Relaxed structures: TiRh4Zn2Ge

One point defect at a time was put into TiRh4Zn2Ge: Zn vacancy (site 1 of 2); Ti-on-Rh antisite. The perfect cell has 32 atoms. Its lattice was held, and the atoms relaxed.

TiRh4Zn2Ge (P4/mmm), relaxed in r2SCAN+D3(BJ):
{"group": "P4/mmm", "cell": {"a": 4.186, "c": 6.114}, "sites": [["Ge", "1d", 0.5, 0.5, 0.5], ["Rh", "4i", 0, 0.5, 0.2572], ["Ti", "1a", 0, 0, 0], ["Zn", "1b", 0, 0, 0.5], ["Zn", "1c", 0.5, 0.5, 0]]}

A neutral Zn vacancy (site 1 of 2) in TiRh4Zn2Ge (P4/mmm), 32-atom cell, relaxed in r2SCAN:
{"group": "I4/mmm", "cell": {"a": 8.417, "c": 12.285}, "sites": [["Ge", "8h", 0.2447, 0.2447, 0], ["Rh", "16n", 0, 0.2466, 0.1213], ["Rh", "16n", 0, 0.25, 0.3792], ["Ti", "4d", 0, 0.5, 0.25], ["Ti", "4e", 0, 0, 0.2487], ["Zn", "2b", 0, 0, 0.5], ["Zn", "4c", 0, 0.5, 0], ["Zn", "8f", 0.25, 0.25, 0.25]]}

A neutral Zn vacancy (site 1 of 2) in TiRh4Zn2Ge (P4/mmm), 32-atom cell, relaxed in PBEsol:
{"group": "I4/mmm", "cell": {"a": 8.378, "c": 12.241}, "sites": [["Ge", "8h", 0.2449, 0.2449, 0], ["Rh", "16n", 0, 0.2462, 0.1211], ["Rh", "16n", 0, 0.25, 0.3792], ["Ti", "4d", 0, 0.5, 0.25], ["Ti", "4e", 0, 0, 0.2487], ["Zn", "2b", 0, 0, 0.5], ["Zn", "4c", 0, 0.5, 0], ["Zn", "8f", 0.25, 0.25, 0.25]]}

A neutral Zn vacancy (site 1 of 2) in TiRh4Zn2Ge (P4/mmm), 32-atom cell, relaxed in r2SCAN+D3(BJ):
{"group": "I4/mmm", "cell": {"a": 8.371, "c": 12.228}, "sites": [["Ge", "8h", 0.2449, 0.2449, 0], ["Rh", "16n", 0, 0.2464, 0.1211], ["Rh", "16n", 0, 0.25, 0.3791], ["Ti", "4d", 0, 0.5, 0.25], ["Ti", "4e", 0, 0, 0.2486], ["Zn", "2b", 0, 0, 0.5], ["Zn", "4c", 0, 0.5, 0], ["Zn", "8f", 0.25, 0.25, 0.25]]}

A neutral Ti-on-Rh antisite in TiRh4Zn2Ge (P4/mmm), 32-atom cell, relaxed in r2SCAN:
32
Lattice="0 8.4168 0 -8.4168 0 0 4.2084 4.2084 6.1426" pbc="T T T"
Ti -4.208 4.224 0.015
Zn -6.297 6.313 0.011
Zn -2.12 6.313 0.011
Ti -4.208 8.402 0.015
Rh -4.208 2.104 1.557
Ti 0 2.104 1.62
Rh -6.345 4.193 1.567
Rh -2.072 4.193 1.567
Rh -4.208 6.313 1.599
Rh 0 6.313 1.598
Rh -6.345 8.432 1.567
Rh -2.072 8.432 1.567
Zn -4.208 4.213 3.043
Zn -4.208 8.412 3.043
Zn 0 4.248 3.11
Ge -6.299 6.313 3.06
Ge -2.118 6.313 3.06
Zn 0 8.377 3.11
Ge -6.275 10.521 3.122
Ge -2.141 10.521 3.122
Rh -4.208 10.521 4.546
Rh -2.106 4.213 4.55
Rh 2.106 4.213 4.55
Rh -4.208 6.313 4.581
Rh 0 6.313 4.594
Rh -2.106 8.413 4.55
Rh 2.106 8.413 4.55
Rh 0 10.521 4.576
Zn -2.101 6.313 6.122
Zn 2.101 6.313 6.122
Ti -4.208 8.463 6.088
Ti -4.208 12.579 6.088

A neutral Ti-on-Rh antisite in TiRh4Zn2Ge (P4/mmm), 32-atom cell, relaxed in PBEsol:
32
Lattice="0 8.3783 0 -8.3783 0 0 4.1892 4.1892 6.1207" pbc="T T T"
Ti -4.189 4.206 0.014
Zn -6.27 6.284 0.01
Zn -2.109 6.284 0.01
Ti -4.189 8.362 0.014
Rh -4.189 2.095 1.552
Ti 0 2.095 1.606
Rh -6.309 4.176 1.562
Rh -2.069 4.176 1.562
Rh -4.189 6.284 1.592
Rh 0 6.284 1.593
Rh -6.309 8.392 1.562
Rh -2.069 8.392 1.562
Zn -4.189 4.193 3.038
Zn -4.189 8.374 3.038
Zn 0 4.221 3.092
Ge -6.271 6.284 3.051
Ge -2.107 6.284 3.051
Zn 0 8.347 3.092
Ge -6.247 10.473 3.105
Ge -2.132 10.473 3.105
Rh -2.096 4.194 4.535
Rh 2.096 4.194 4.535
Rh -2.096 8.374 4.535
Rh 2.096 8.374 4.535
Rh -4.189 10.473 4.534
Rh -4.189 6.284 4.566
Rh 0 6.284 4.573
Rh 0 10.473 4.553
Zn -2.089 6.284 6.102
Zn 2.089 6.284 6.102
Ti -4.189 8.418 6.075
Ti -4.189 12.528 6.075

A neutral Ti-on-Rh antisite in TiRh4Zn2Ge (P4/mmm), 32-atom cell, relaxed in r2SCAN+D3(BJ):
32
Lattice="0 8.3712 0 -8.3712 0 0 4.1856 4.1856 6.1141" pbc="T T T"
Ti -4.186 4.201 0.014
Zn -6.263 6.278 0.011
Zn -2.108 6.278 0.011
Ti -4.186 8.356 0.014
Rh -4.186 2.093 1.55
Ti 0 2.093 1.609
Rh -6.309 4.17 1.559
Rh -2.062 4.17 1.559
Rh -4.186 6.278 1.59
Rh 0 6.278 1.589
Rh -6.309 8.387 1.559
Rh -2.062 8.387 1.559
Zn -4.186 4.19 3.031
Ge -6.265 6.278 3.046
Ge -2.106 6.278 3.046
Zn -4.186 8.367 3.031
Zn 0 4.222 3.093
Zn 0 8.334 3.093
Ge -6.243 10.464 3.106
Ge -2.128 10.464 3.106
Rh -2.094 4.19 4.53
Rh 2.094 4.19 4.53
Rh -2.094 8.367 4.53
Rh 2.094 8.367 4.53
Rh -4.186 10.464 4.529
Rh -4.186 6.278 4.559
Rh 0 6.278 4.571
Rh 0 10.464 4.554
Zn -2.091 6.278 6.094
Zn 2.091 6.278 6.094
Ti -4.186 8.415 6.062
Ti -4.186 12.514 6.062
